Cubic CdSn3Te4 from first principles

CdSn3Te4 was modelled from SnTe (Fm-3m) by replacing 25% of the Sn by Pb in an ordered pattern, then replacing Pb by Mn, then replacing Mn by Cd.

We optimised the atoms and lattice with plane-wave PBE, keeping the symmetry. For comparison we relaxed it with the machine-learned potential PET-OMat-S.

Computing times, on virtual CPUs of a shared Intel Xeon (Granite Rapids) server
Method | k-points | One run
PBE | 5×5×5 | 1.7 min on 1 CPU
r2SCAN | 5×5×5 | 38 s on 2 CPUs
PET-OMat-S | n/a | under 1 s on 1 CPU
One run is the wall time to compute the 16-atom cell from scratch, at fixed geometry with those k-points, plus any analysis of its bands, orbitals and charges, which differs between methods.

The density of states is a broadened average over interpolated bands, and can be 20% or more from the value at the Fermi level itself. The orbitals' densities at the program's own Fermi level add up to more than the PBE density of states. Two such values in three are over 10% too low, and some by half.

Property | PBE | PET-OMat-S
Formation energy (eV/atom) | −0.287 | −0.294
Volume per atom (Å³) | 31.77 | 31.82
Bulk modulus (GPa) | 42 | 40
Density of states within 0.4 eV of E_F (states/eV per atom) | 0.15 | n/a
Shear modulus (GPa) | 23 | 21
Debye temperature from elasticity (K) | 200 | 190

It has no band gap in PBE.

At 0 K, PBE finds no imaginary vibration at the zone centre, though PET-OMat-S finds a vibration that is very soft or unstable.

data_CdSn3Te4
_symmetry_space_group_name_H-M 'Pm-3m'
_symmetry_Int_Tables_number 221
_cell_length_a 6.334
_cell_length_b 6.334
_cell_length_c 6.334
_cell_angle_alpha 90
_cell_angle_beta 90
_cell_angle_gamma 90
loop_
_atom_site_label
_atom_site_fract_x
_atom_site_fract_y
_atom_site_fract_z
Cd1 0 0 0
Sn1 0 0.5 0.5
Te1 0.5 0.5 0.5
Te2 0 0 0.5